Relaxed structures: Mg2STe

In Mg2STe, a fraction x of the Mg atoms was replaced by Zn. Every composition used one cell of 12 atoms with 6 of these sites, and the atoms and the lattice relaxed.

Mg2STe (P3m1), relaxed in vdW-DF-C09 (SIESTA):
{"group": "P3m1", "cell": {"a": 4.304, "c": 6.975}, "sites": [["Mg", "1b", "1/3", "2/3", 0.5272], ["Mg", "1c", "2/3", "1/3", 0.9654], ["S", "1b", "1/3", "2/3", 0.88], ["Te", "1c", "2/3", "1/3", 0.3675]]}

Mg4Zn2S3Te3 (Cm), relaxed in PBEsol (our DFT code):
{"group": "Cm", "cell": {"a": 7.273, "b": 12.603, "c": 6.834, "beta": 90.21}, "sites": [["Mg", "4b", 0.17, 0.1636, 0.5301], ["Mg", "4b", 0.3316, 0.3348, 0.9629], ["S", "2a", 0.1514, 0.5, 0.8656], ["S", "4b", 0.1735, 0.1596, 0.8856], ["Te", "2a", 0.3444, 0, 0.3548], ["Te", "4b", 0.3276, 0.3387, 0.3734], ["Zn", "2a", 0.1614, 0.5, 0.5247], ["Zn", "2a", 0.3372, 0, 0.9709]]}

Mg4Zn2S3Te3 (Cm), relaxed in vdW-DF-C09 (SIESTA):
{"group": "Cm", "cell": {"a": 7.282, "b": 12.64, "c": 6.873, "beta": 90.32}, "sites": [["Mg", "4b", 0.1707, 0.1633, 0.5293], ["Mg", "4b", 0.3323, 0.3346, 0.9658], ["S", "2a", 0.1514, 0.5, 0.8656], ["S", "4b", 0.1743, 0.1592, 0.8852], ["Te", "2a", 0.3429, 0, 0.3524], ["Te", "4b", 0.3271, 0.3387, 0.3739], ["Zn", "2a", 0.1595, 0.5, 0.5266], ["Zn", "2a", 0.3374, 0, 0.9671]]}

Mg2Zn4S3Te3 (Cm), relaxed in PBEsol (our DFT code):
{"group": "Cm", "cell": {"a": 7.132, "b": 12.355, "c": 6.738, "beta": 90.17}, "sites": [["Mg", "2a", 0.3402, 0, 0.5327], ["Mg", "2a", 0.4963, 0.5, 0.9607], ["S", "2a", 0.3481, 0, 0.8916], ["S", "4b", 0.3248, 0.3253, 0.8697], ["Te", "2a", 0.4896, 0.5, 0.3789], ["Te", "4b", 0.0055, 0.3275, 0.3614], ["Zn", "4b", 0.0016, 0.3312, 0.9718], ["Zn", "4b", 0.331, 0.3308, 0.5252]]}

Mg2Zn4S3Te3 (Cm), relaxed in vdW-DF-C09 (SIESTA):
{"group": "Cm", "cell": {"a": 7.14, "b": 12.366, "c": 6.759, "beta": 90.2}, "sites": [["Mg", "2a", 0.3368, 0, 0.0351], ["Mg", "2a", 0.4922, 0.5, 0.468], ["S", "2a", 0.4845, 0.5, 0.108], ["S", "4b", 0.0091, 0.3247, 0.1298], ["Te", "2a", 0.3439, 0, 0.6193], ["Te", "4b", 0.3277, 0.3277, 0.6407], ["Zn", "4b", 0.0026, 0.3299, 0.4729], ["Zn", "4b", 0.3318, 0.3314, 0.0314]]}

MgZn5S3Te3 (P31m), relaxed in PBEsol (our DFT code):
{"group": "P31m", "cell": {"a": 7.043, "c": 6.729}, "sites": [["Mg", "1a", 0, 0, 0.4644], ["S", "1a", 0, 0, 0.1062], ["S", "2b", "1/3", "2/3", 0.1304], ["Te", "3c", 0, 0.6567, 0.6382], ["Zn", "2b", "1/3", "2/3", 0.4753], ["Zn", "3c", 0, 0.6622, 0.0277]]}

MgZn5S3Te3 (P31m), relaxed in vdW-DF-C09 (SIESTA):
{"group": "P31m", "cell": {"a": 7.041, "c": 6.738}, "sites": [["Mg", "1a", 0, 0, 0.5362], ["S", "1a", 0, 0, 0.8959], ["S", "2b", "1/3", "2/3", 0.8711], ["Te", "3c", 0, 0.657, 0.3609], ["Zn", "2b", "1/3", "2/3", 0.5272], ["Zn", "3c", 0, 0.6625, 0.9695]]}

Zn2STe (P3m1), relaxed in r2SCAN (our DFT code):
{"group": "P3m1", "cell": {"a": 4.068, "c": 6.688}, "sites": [["S", "1b", "1/3", "2/3", 0.1262], ["Te", "1c", "2/3", "1/3", 0.632], ["Zn", "1b", "1/3", "2/3", 0.4742], ["Zn", "1c", "2/3", "1/3", 0.0276]]}

Zn2STe (P3m1), relaxed in vdW-DF-C09 (SIESTA):
{"group": "P3m1", "cell": {"a": 4.039, "c": 6.647}, "sites": [["S", "1b", "1/3", "2/3", 0.1241], ["Te", "1c", "2/3", "1/3", 0.6336], ["Zn", "1b", "1/3", "2/3", 0.4717], ["Zn", "1c", "2/3", "1/3", 0.0306]]}
